Relaxed structures: In7P6As

The amount of Sb in In7P6As was varied, by putting it in place of one P atom (site 6 of 6) in cells of 42, 28 and 14 atoms. In each cell the atoms and the lattice relaxed.

In7P6As (Cm), relaxed in HSE06:
{"group": "Cm", "cell": {"a": 18.269, "b": 4.195, "c": 10.27, "beta": 111.98}, "sites": [["As", "2a", 0.1426, 0, 0.1788], ["In", "2a", 0.0705, 0.5, 0.716], ["In", "2a", 0.1434, 0, 0.4352], ["In", "2a", 0.2178, 0.5, 0.1409], ["In", "2a", 0.2852, 0, 0.8558], ["In", "2a", 0.3567, 0.5, 0.5694], ["In", "2a", 0.4301, 0, 0.2869], ["In", "2a", 0.4963, 0.5, 0.9959], ["P", "2a", 0.0718, 0.5, 0.4678], ["P", "2a", 0.2141, 0.5, 0.8898], ["P", "2a", 0.2867, 0, 0.6077], ["P", "2a", 0.3591, 0.5, 0.3217], ["P", "2a", 0.427, 0, 0.0353], ["P", "2a", 0.4988, 0.5, 0.749]]}

In7P6As (Cm), relaxed in r2SCAN:
{"group": "Cm", "cell": {"a": 18.282, "b": 4.199, "c": 10.278, "beta": 111.97}, "sites": [["As", "2a", 0.1425, 0, 0.1788], ["In", "2a", 0.0705, 0.5, 0.716], ["In", "2a", 0.1434, 0, 0.4351], ["In", "2a", 0.2177, 0.5, 0.1409], ["In", "2a", 0.2852, 0, 0.8558], ["In", "2a", 0.3567, 0.5, 0.5694], ["In", "2a", 0.4301, 0, 0.2869], ["In", "2a", 0.4964, 0.5, 0.996], ["P", "2a", 0.0718, 0.5, 0.4678], ["P", "2a", 0.2141, 0.5, 0.8898], ["P", "2a", 0.2867, 0, 0.6076], ["P", "2a", 0.3591, 0.5, 0.3216], ["P", "2a", 0.427, 0, 0.0354], ["P", "2a", 0.4988, 0.5, 0.749]]}

Sb substituting for P (site 6 of 6) in In7P6As (Cm), 5.56% Sb, relaxed in HSE06:
42
Lattice="3.8645 0 -9.565 -9.1819 -6.3233 -0.0015 -9.1819 6.3233 -0.0015" pbc="T T T"
In -5.269 -2.108 -9.53
In -5.269 2.108 -9.53
P -0.542 -2.135 -8.534
P -9.687 0 -8.468
P -0.542 2.135 -8.534
In -11.149 -2.089 -8.194
In -1.936 0 -8.205
In -11.149 2.089 -8.194
P -6.26 -2.075 -7.165
Sb -15.444 0 -7.175
P -6.26 2.075 -7.165
In -7.817 -4.071 -6.836
In -7.706 0 -6.827
In -7.817 4.071 -6.836
P -12.057 -2.131 -5.79
P -2.919 0 -5.845
P -12.057 2.131 -5.79
In -4.342 -2.106 -5.452
In -4.342 2.106 -5.452
In -13.393 0 -5.322
P -8.692 0 -4.457
P -8.702 -4.203 -4.444
P -8.702 4.203 -4.444
In -0.959 0 -4.207
In -10.122 -2.109 -4.122
In -10.122 2.109 -4.122
P -5.333 -2.092 -3.09
P -5.333 2.092 -3.09
P -14.509 0 -3.024
In -6.752 -4.198 -2.772
In -6.752 4.198 -2.772
In -6.785 0 -2.744
As -1.954 0 -1.773
As -11.123 -2.096 -1.688
As -11.123 2.096 -1.688
In -3.451 -2.114 -1.348
In -12.643 0 -1.284
In -3.451 2.114 -1.348
P -7.691 -4.194 -0.388
P -7.691 4.194 -0.388
P -7.711 0 -0.347
In -18.257 0 -0.158

Sb substituting for P (site 6 of 6) in In7P6As (Cm), 5.56% Sb, relaxed in PBEsol:
42
Lattice="3.8485 0 -9.5244 -9.145 -6.3004 -0.002 -9.145 6.3004 -0.002" pbc="T T T"
In -5.245 -2.101 -9.49
In -5.245 2.101 -9.49
P -0.544 -2.128 -8.497
P -0.544 2.128 -8.497
P -9.65 0 -8.424
In -11.107 -2.08 -8.159
In -1.928 0 -8.173
In -11.107 2.08 -8.159
P -6.233 -2.069 -7.134
Sb -15.38 0 -7.145
P -6.234 2.069 -7.134
In -7.787 -4.054 -6.808
In -7.67 0 -6.798
In -7.787 4.054 -6.808
P -12.01 -2.124 -5.765
P -2.911 0 -5.824
P -12.01 2.124 -5.765
In -4.324 -2.098 -5.428
In -4.324 2.098 -5.428
In -13.335 0 -5.294
P -8.668 -4.189 -4.425
P -8.658 0 -4.44
P -8.668 4.189 -4.425
In -0.957 0 -4.194
In -10.08 -2.102 -4.106
In -10.08 2.102 -4.106
P -5.313 -2.083 -3.077
P -5.313 2.083 -3.077
P -14.451 0 -3.008
In -6.722 -4.182 -2.764
In -6.722 4.182 -2.764
In -6.759 0 -2.734
As -1.948 0 -1.769
As -11.078 -2.086 -1.68
As -11.078 2.086 -1.68
In -3.438 -2.108 -1.341
In -12.596 0 -1.272
In -3.438 2.108 -1.341
P -7.659 -4.179 -0.39
P -7.659 4.179 -0.39
P -7.68 0 -0.348
In -18.181 0 -0.164

Sb substituting for P (site 6 of 6) in In7P6As (Cm), 5.56% Sb, relaxed in r2SCAN:
42
Lattice="3.8676 0 -9.5721 -9.1893 -6.329 -0.0016 -9.1893 6.329 -0.0016" pbc="T T T"
In -5.273 -2.11 -9.538
In -5.273 2.11 -9.538
P -0.544 -2.138 -8.541
P -9.696 0 -8.471
P -0.544 2.138 -8.541
In -11.16 -2.091 -8.2
In -1.937 0 -8.213
In -11.16 2.091 -8.2
P -6.265 -2.077 -7.17
Sb -15.456 0 -7.181
P -6.265 2.077 -7.17
In -7.825 -4.074 -6.841
In -7.711 0 -6.831
In -7.825 4.074 -6.841
P -2.922 0 -5.851
P -12.066 -2.133 -5.793
P -12.066 2.133 -5.793
In -4.345 -2.108 -5.456
In -4.345 2.108 -5.456
In -13.402 0 -5.324
P -8.7 0 -4.46
P -8.71 -4.207 -4.446
P -8.71 4.207 -4.446
In -0.961 0 -4.211
In -10.13 -2.111 -4.123
In -10.13 2.111 -4.123
P -5.337 -2.094 -3.093
P -5.337 2.094 -3.093
P -14.519 0 -3.024
In -6.755 -4.201 -2.776
In -6.755 4.201 -2.776
In -6.79 0 -2.747
As -1.957 0 -1.777
As -11.132 -2.097 -1.688
As -11.132 2.097 -1.688
In -3.453 -2.116 -1.349
In -12.653 0 -1.282
In -3.453 2.116 -1.349
P -7.697 -4.198 -0.39
P -7.697 4.198 -0.39
P -7.717 0 -0.349
In -18.272 0 -0.162

Sb substituting for P (site 6 of 6) in In7P6As (Cm), 8.33% Sb, relaxed in HSE06:
28
Lattice="-0.0002 -8.4537 0.0004 -9.2018 -2.1137 0.0005 3.8748 -4.2263 -9.5916" pbc="T T T"
In -5.297 -10.573 -9.565
P -0.548 -10.54 -8.524
P -0.548 -6.366 -8.549
In -1.942 -12.683 -8.208
In -2.002 -8.45 -8.237
P -6.278 -10.567 -7.184
Sb -6.264 -6.34 -7.189
In 1.371 -10.445 -6.836
In 1.366 -6.461 -6.843
P -2.89 -8.483 -5.828
P -2.873 -4.197 -5.812
In -4.362 -10.567 -5.454
In -4.2 -6.339 -5.349
P 0.495 -10.543 -4.439
P 0.466 -6.364 -4.449
In -0.92 -4.211 -4.164
In -0.972 -8.47 -4.143
P -5.349 -10.566 -3.084
P -5.314 -6.343 -3.056
In -6.772 -8.441 -2.779
In -6.755 -4.241 -2.775
As -1.973 -8.451 -1.725
As -1.94 -4.23 -1.718
In -3.46 -6.33 -1.298
In -3.463 -2.124 -1.338
P -7.692 -8.423 -0.381
P -7.728 -4.258 -0.403
In -9.079 -10.56 -0.144

Sb substituting for P (site 6 of 6) in In7P6As (Cm), 8.33% Sb, relaxed in PBEsol:
28
Lattice="-0.0004 -8.4227 0.0003 -9.1618 -2.1061 0.0005 3.8578 -4.2108 -9.5541" pbc="T T T"
In -5.275 -10.536 -9.527
P -0.55 -10.5 -8.485
P -0.548 -6.344 -8.513
In -1.933 -12.637 -8.176
In -1.999 -8.418 -8.207
P -6.248 -10.528 -7.156
Sb -6.234 -6.317 -7.161
In 1.364 -10.404 -6.808
In 1.359 -6.439 -6.817
P -2.879 -8.455 -5.808
P -2.862 -4.179 -5.79
In -4.344 -10.529 -5.43
In -4.175 -6.316 -5.325
P 0.494 -10.503 -4.419
P 0.462 -6.342 -4.432
In -0.913 -4.194 -4.151
In -0.971 -8.44 -4.127
P -5.327 -10.526 -3.069
P -5.289 -6.322 -3.043
In -6.743 -8.409 -2.772
In -6.722 -4.227 -2.766
As -1.968 -8.419 -1.716
As -1.932 -4.216 -1.715
In -3.448 -6.306 -1.287
In -3.449 -2.117 -1.329
P -7.656 -8.389 -0.382
P -7.696 -4.245 -0.407
In -9.035 -10.52 -0.148

Sb substituting for P (site 6 of 6) in In7P6As (Cm), 8.33% Sb, relaxed in r2SCAN:
28
Lattice="-0.0003 -8.4616 0.0005 -9.2084 -2.1158 0.0004 3.8774 -4.2301 -9.5999" pbc="T T T"
In -5.302 -10.583 -9.574
P -0.55 -6.373 -8.556
P -0.55 -10.549 -8.53
In -1.944 -12.695 -8.216
In -2.007 -8.458 -8.245
P -6.283 -10.577 -7.191
Sb -6.268 -6.346 -7.196
In 1.37 -10.454 -6.841
In 1.365 -6.467 -6.849
P -2.891 -8.492 -5.834
P -2.874 -4.199 -5.817
In -4.365 -10.577 -5.459
In -4.2 -6.345 -5.353
P 0.465 -6.371 -4.452
P 0.496 -10.552 -4.44
In -0.92 -4.214 -4.165
In -0.975 -8.478 -4.144
P -5.353 -10.575 -3.086
P -5.315 -6.35 -3.058
In -6.776 -8.448 -2.783
In -6.758 -4.246 -2.778
As -1.977 -8.459 -1.726
As -1.942 -4.234 -1.72
In -3.461 -6.336 -1.297
In -3.464 -2.126 -1.338
P -7.697 -8.43 -0.383
P -7.735 -4.263 -0.406
In -9.086 -10.57 -0.148

Sb substituting for P (site 6 of 6) in In7P6As (Cm), 16.7% Sb, relaxed in HSE06:
14
Lattice="0 -4.2578 0 9.2716 2.1289 0 -3.9038 0 9.6656" pbc="T T T"
P 4.758 0 1.056
In 3.343 -2.129 1.363
Sb -0.943 0 2.42
In 6.624 0 2.803
P 2.51 -2.129 3.808
In 1.135 0 4.278
P 5.842 0 5.234
In 4.422 -2.129 5.503
P 0.028 0 6.585
In -1.407 -2.129 6.842
As 3.372 -2.129 7.924
In 1.881 0 8.365
P -2.387 -2.129 9.217
In -3.802 0 9.509

Sb substituting for P (site 6 of 6) in In7P6As (Cm), 16.7% Sb, relaxed in PBEsol:
14
Lattice="0 -4.2409 0 9.2368 2.1204 -0.0003 -3.8895 0 9.6308" pbc="T T T"
P 4.735 0 1.056
In 3.325 -2.12 1.356
Sb -0.934 0 2.411
In 6.593 0 2.796
P 2.502 -2.12 3.792
In 1.136 0 4.268
P 5.822 0 5.219
In 4.406 -2.12 5.482
P 0.03 0 6.563
In -1.397 -2.12 6.813
As 3.355 -2.12 7.893
In 1.871 0 8.342
P -2.378 -2.12 9.178
In -3.787 0 9.467

Sb substituting for P (site 6 of 6) in In7P6As (Cm), 16.7% Sb, relaxed in r2SCAN:
14
Lattice="0 -4.2622 0 9.2787 2.1311 0.0005 -3.9063 0 9.6755" pbc="T T T"
P 4.759 0 1.059
In 3.343 -2.131 1.363
Sb -0.943 0 2.422
In 6.626 0 2.808
P 2.515 -2.131 3.813
In 1.139 0 4.283
P 5.847 0 5.242
In 4.426 -2.131 5.512
P 0.03 0 6.592
In -1.405 -2.131 6.847
As 3.373 -2.131 7.932
In 1.883 0 8.376
P -2.388 -2.131 9.223
In -3.805 0 9.515
